Relaxed structures: SrZnGa

In SrZnGa, one Zn atom in 8 was replaced by Ni, Ag or Cd. All runs used one cell of 24 atoms, in which the atoms and the lattice relaxed.

SrZnGa (P63/mmc), relaxed in PBEsol (our DFT code) (doubtful: the k-mesh, or the interpolation on it, may be too coarse):
{"group": "P6_3/mmc", "cell": {"a": 4.543, "c": 7.95}, "sites": [["Ga", "2c", "1/3", "2/3", 0.25], ["Sr", "2a", 0, 0, 0], ["Zn", "2d", "1/3", "2/3", 0.75]]}

SrZnGa (P63/mmc), relaxed in r2SCAN (our DFT code) (doubtful: the k-mesh, or the interpolation on it, may be too coarse):
{"group": "P6_3/mmc", "cell": {"a": 4.541, "c": 8.321}, "sites": [["Ga", "2c", "1/3", "2/3", 0.25], ["Sr", "2a", 0, 0, 0], ["Zn", "2d", "1/3", "2/3", 0.75]]}

SrZnGa (P63/mmc), relaxed in mBEEF (VASP) (doubtful: the k-mesh, or the interpolation on it, may be too coarse):
{"group": "P6_3/mmc", "cell": {"a": 4.545, "c": 8.579}, "sites": [["Ga", "2c", "1/3", "2/3", 0.25], ["Sr", "2a", 0, 0, 0], ["Zn", "2d", "1/3", "2/3", 0.75]]}

SrZnGa (P63/mmc), relaxed in HSE06 (our DFT code) (doubtful: the k-mesh, or the interpolation on it, may be too coarse):
{"group": "P6_3/mmc", "cell": {"a": 4.643, "c": 8.065}, "sites": [["Ga", "2c", "1/3", "2/3", 0.25], ["Sr", "2a", 0, 0, 0], ["Zn", "2d", "1/3", "2/3", 0.75]]}

Ni substituting for Zn in SrZnGa (P63/mmc), 1 in 8, relaxed in PBEsol (our DFT code) (doubtful: the k-mesh, or the interpolation on it, may be too coarse):
{"group": "P-6m2", "cell": {"a": 8.968, "c": 8.145}, "sites": [["Ga", "1a", 0, 0, 0], ["Ga", "1f", "2/3", "1/3", 0.5], ["Ga", "3j", 0.0012, 0.5006, 0], ["Ga", "3k", 0.1566, 0.3132, 0.5], ["Ni", "1b", 0, 0, 0.5], ["Sr", "2h", "1/3", "2/3", 0.2563], ["Sr", "6n", 0.3306, 0.1653, 0.2495], ["Zn", "1e", "2/3", "1/3", 0], ["Zn", "3j", 0.1681, 0.3361, 0], ["Zn", "3k", 0.5015, 0.0029, 0.5]]}

Ni substituting for Zn in SrZnGa (P63/mmc), 1 in 8, relaxed in r2SCAN (our DFT code) (doubtful: it relaxed to a cell whose proportions differ from the given one's by over 8%):
{"group": "P-6m2", "cell": {"a": 8.768, "c": 9.046}, "sites": [["Ga", "1a", 0, 0, 0], ["Ga", "1f", "2/3", "1/3", 0.5], ["Ga", "3j", 0.0013, 0.5006, 0], ["Ga", "3k", 0.1572, 0.3145, 0.5], ["Ni", "1b", 0, 0, 0.5], ["Sr", "2h", "1/3", "2/3", 0.255], ["Sr", "6n", 0.33, 0.165, 0.2513], ["Zn", "1e", "2/3", "1/3", 0], ["Zn", "3j", 0.167, 0.3341, 0], ["Zn", "3k", 0.5004, 0.0009, 0.5]]}

Ni substituting for Zn in SrZnGa (P63/mmc), 1 in 8, relaxed in HSE06 (our DFT code) (doubtful: the k-mesh, or the interpolation on it, may be too coarse):
{"group": "P-6m2", "cell": {"a": 9.159, "c": 8.284}, "sites": [["Ga", "1a", 0, 0, 0], ["Ga", "1f", "2/3", "1/3", 0.5], ["Ga", "3j", 0.0015, 0.5008, 0], ["Ga", "3k", 0.1543, 0.3087, 0.5], ["Ni", "1b", 0, 0, 0.5], ["Sr", "2h", "1/3", "2/3", 0.257], ["Sr", "6n", 0.3315, 0.1657, 0.2491], ["Zn", "1e", "2/3", "1/3", 0], ["Zn", "3j", 0.1683, 0.3367, 0], ["Zn", "3k", 0.5025, 0.0051, 0.5]]}

Ag substituting for Zn in SrZnGa (P63/mmc), 1 in 8, relaxed in PBEsol (our DFT code) (doubtful: the k-mesh, or the interpolation on it, may be too coarse):
{"group": "P-6m2", "cell": {"a": 9.058, "c": 8.089}, "sites": [["Ag", "1d", "1/3", "2/3", 0.5], ["Ga", "1b", 0, 0, 0.5], ["Ga", "1c", "1/3", "2/3", 0], ["Ga", "3j", 0.3325, 0.1662, 0], ["Ga", "3k", 0.5038, 0.0075, 0.5], ["Sr", "2i", "2/3", "1/3", 0.2463], ["Sr", "6n", 0.1668, 0.3336, 0.2499], ["Zn", "1a", 0, 0, 0], ["Zn", "3j", 0, 0.5, 0], ["Zn", "3k", 0.3314, 0.1657, 0.5]]}

Ag substituting for Zn in SrZnGa (P63/mmc), 1 in 8, relaxed in r2SCAN (our DFT code) (doubtful: the k-mesh, or the interpolation on it, may be too coarse):
{"group": "P-6m2", "cell": {"a": 9.062, "c": 8.434}, "sites": [["Ag", "1a", 0, 0, 0], ["Ga", "1b", 0, 0, 0.5], ["Ga", "1e", "2/3", "1/3", 0], ["Ga", "3j", 0.172, 0.3439, 0], ["Ga", "3k", 0.5006, 0.0012, 0.5], ["Sr", "2h", "1/3", "2/3", 0.2559], ["Sr", "6n", 0.3328, 0.1664, 0.2503], ["Zn", "1f", "2/3", "1/3", 0.5], ["Zn", "3j", 0.5012, 0.0024, 0], ["Zn", "3k", 0.1662, 0.3324, 0.5]]}

Ag substituting for Zn in SrZnGa (P63/mmc), 1 in 8, relaxed in HSE06 (our DFT code) (doubtful: the k-mesh, or the interpolation on it, may be too coarse):
{"group": "P-6m2", "cell": {"a": 9.273, "c": 8.183}, "sites": [["Ag", "1a", 0, 0, 0], ["Ga", "1b", 0, 0, 0.5], ["Ga", "1e", "2/3", "1/3", 0], ["Ga", "3j", 0.1699, 0.3399, 0], ["Ga", "3k", 0.5002, 0.0005, 0.5], ["Sr", "2h", "1/3", "2/3", 0.2529], ["Sr", "6n", 0.3331, 0.1665, 0.2499], ["Zn", "1f", "2/3", "1/3", 0.5], ["Zn", "3j", 0.5007, 0.0014, 0], ["Zn", "3k", "1/6", 0.3333, 0.5]]}

Cd substituting for Zn in SrZnGa (P63/mmc), 1 in 8, relaxed in PBEsol (our DFT code) (doubtful: the k-mesh, or the interpolation on it, may be too coarse):
{"group": "P-6m2", "cell": {"a": 9.148, "c": 7.94}, "sites": [["Cd", "1c", "1/3", "2/3", 0], ["Ga", "1a", 0, 0, 0], ["Ga", "1d", "1/3", "2/3", 0.5], ["Ga", "3j", 0.5049, 0.0098, 0], ["Ga", "3k", 0.3338, 0.1669, 0.5], ["Sr", "2i", "2/3", "1/3", 0.2526], ["Sr", "6n", 0.165, 0.3301, 0.2515], ["Zn", "1b", 0, 0, 0.5], ["Zn", "3j", 0.3334, 0.1667, 0], ["Zn", "3k", 0.0007, 0.5003, 0.5]]}

Cd substituting for Zn in SrZnGa (P63/mmc), 1 in 8, relaxed in r2SCAN (our DFT code) (doubtful: the k-mesh, or the interpolation on it, may be too coarse):
{"group": "P-6m2", "cell": {"a": 9.147, "c": 8.308}, "sites": [["Cd", "1f", "2/3", "1/3", 0.5], ["Ga", "1b", 0, 0, 0.5], ["Ga", "1e", "2/3", "1/3", 0], ["Ga", "3j", 0.1667, 0.3334, 0], ["Ga", "3k", 0.0117, 0.5058, 0.5], ["Sr", "2h", "1/3", "2/3", 0.2463], ["Sr", "6n", 0.3301, 0.1651, 0.2483], ["Zn", "1a", 0, 0, 0], ["Zn", "3j", 0.5004, 0.0008, 0], ["Zn", "3k", 0.1665, 0.3329, 0.5]]}

Cd substituting for Zn in SrZnGa (P63/mmc), 1 in 8, relaxed in HSE06 (our DFT code) (doubtful: the k-mesh, or the interpolation on it, may be too coarse):
{"group": "P-6m2", "cell": {"a": 9.342, "c": 8.066}, "sites": [["Cd", "1f", "2/3", "1/3", 0.5], ["Ga", "1b", 0, 0, 0.5], ["Ga", "1e", "2/3", "1/3", 0], ["Ga", "3j", 0.1669, 0.3339, 0], ["Ga", "3k", 0.0082, 0.5041, 0.5], ["Sr", "2h", "1/3", "2/3", 0.2483], ["Sr", "6n", 0.3303, 0.1651, 0.2487], ["Zn", "1a", 0, 0, 0], ["Zn", "3j", 0.5003, 0.0005, 0], ["Zn", "3k", 0.167, 0.334, 0.5]]}
